Relaxed structures: SbNbSe4

Sheets with different numbers of (100) layers were taken from layered SbNbSe4, stacked as in the bulk. Indices refer to the conventional cell of the ordered crystal (P2/m). Each sheet stands free in vacuum, and its atoms and in-plane lattice relaxed.

A sheet of SbNbSe4 (P2/m), 3 layers, relaxed in PBE+D3(BJ) (VASP):
18
Lattice="6.7754 0 0 0 3.6717 0 0 0 27.7646" pbc="T T F"
Se 1.99 0 6.426
Se 5.728 1.836 6.526
Sb 3.349 1.836 7.88
Nb 6.691 0 8.182
Se 4.681 0 9.611
Se 1.098 1.836 9.588
Se 2.247 0 12.307
Se 5.904 1.836 12.342
Nb 0.208 0 13.882
Sb 3.596 1.836 13.882
Se 1.287 1.836 15.422
Se 4.945 0 15.457
Se 2.51 0 18.154
Se 6.093 1.836 18.176
Nb 0.5 0 19.583
Sb 3.843 1.836 19.884
Se 1.464 1.836 21.239
Se 5.202 0 21.338
